Relaxed structures: PbCd4S3Se2

In PbCd4S3Se2, every Pb atom was replaced by Mg or Sn. Each began in the structure of PbCd4S3Se2, and the atoms and the lattice relaxed within its symmetry.

MgCd4S3Se2 (C2/m), relaxed in PBEsol (VASP):
{"group": "C2/m", "cell": {"a": 12.807, "b": 3.854, "c": 9.46, "beta": 119.21}, "sites": [["Cd", "4i", 0.0952, 0.5, 0.8987], ["Cd", "4i", 0.1937, 0, 0.3061], ["Mg", "2c", 0, 0, 0.5], ["S", "2a", 0, 0, 0], ["S", "4i", 0.0958, 0.5, 0.4037], ["Se", "4i", 0.1991, 0, 0.7935]]}

SnCd4S3Se2 (C2/m), relaxed in PBEsol (VASP):
{"group": "C2/m", "cell": {"a": 13.019, "b": 3.941, "c": 9.606, "beta": 119.26}, "sites": [["Cd", "4i", 0.0902, 0.5, 0.8969], ["Cd", "4i", 0.1966, 0, 0.2983], ["S", "2a", 0, 0, 0], ["S", "4i", 0.1038, 0.5, 0.3943], ["Se", "4i", 0.2064, 0, 0.8082], ["Sn", "2c", 0, 0, 0.5]]}
